Crystal record: IrNiCu2 (C2/m)

The starting structure is a calculated one from the Alexandria database (agm003177383).

Method
We optimised the atoms and lattice with plane-wave r2SCAN in our DFT code, keeping the symmetry. We then ran the hybrid HSE12s+SOC (our DFT code) on the result. For comparison we relaxed it with the hybrid HSE06 (our DFT code) and PBEsol (our DFT code).

Computing times, on virtual CPUs of a shared AMD EPYC server
Method | k-points | One run
r2SCAN (our DFT code) | 16×16×9 | 2.4 min on 1 CPU
r2SCAN (VASP) | 16×16×9 | not given
PBEsol (our DFT code) | 16×16×9 | 79 s on 1 CPU
SCAN+rVV10 (VASP) | 16×16×9 | not given
r2SCAN+rVV10 (our DFT code) | 16×16×9 | 71 s on 1 CPU
HSE12s+SOC (our DFT code) | 13×13×7 | 4.2 min on 16 CPUs
HSE06 (our DFT code) | 13×13×7 | 58 s on 8 CPUs
One run is the wall time to compute the 4-atom cell from scratch, at fixed geometry with those k-points, plus any analysis of its bands, orbitals and charges, which differs between methods.

The properties listed below are for a state with no moment on Ni. The Fermi velocity is from interpolated bands, which at times puts it 10 to 20% too low. HSE06 tends to make a metal's bands too wide and its moments too large, so a GGA is often nearer to measurement. HSE12s+SOC tends to make a metal's bands too wide and its moments too large, so a GGA is often nearer to measurement. HSE12s is a refit of the screened hybrid HSE06, with more exact exchange of half the range. The density of states is a broadened average over interpolated bands, and can be 20% or more from the value at the Fermi level itself.

Structure
The crystal is monoclinic (C2/m). Its primitive cell in POSCAR format:
IrNiCu2
1.0
1.2829 0.8161 4.2241
-1.2829 0.8161 4.2241
0 -4.4344 -0.0041
Ni Cu Ir
1 2 1
Direct
0 0 0
0.2523 0.2523 0.7568
0.7477 0.7477 0.2432
0.5 0.5 0.5

Stability
At 0 K, PBEsol finds no imaginary vibration at the zone centre. In r2SCAN it is unstable against its elements.

Properties
Formation energy (eV/atom): r2SCAN gives 0.060, HSE06 gives 0.102, PBEsol gives 0.061
Volume per atom (Å³): r2SCAN gives 12.01, HSE06 gives 12.14, PBEsol gives 11.88
Bulk modulus (GPa): PBEsol gives 234
Density of states at E_F (states/eV per atom): r2SCAN gives 0.90, HSE06 gives 0.35, PBEsol gives 1.01, HSE12s+SOC gives 0.34
Shear modulus (GPa): PBEsol gives 87
Debye temperature from elasticity (K): PBEsol gives 376
Highest phonon at Γ (cm⁻¹): PBEsol gives 265
Mean Fermi velocity (10⁵ m/s): r2SCAN gives 3.1, HSE06 gives 6.0, PBEsol gives 2.8, HSE12s+SOC gives 5.5

It has no band gap in r2SCAN, and the states at the Fermi level are mainly Ir d and Ni d. It has none in HSE12s+SOC or HSE06 either.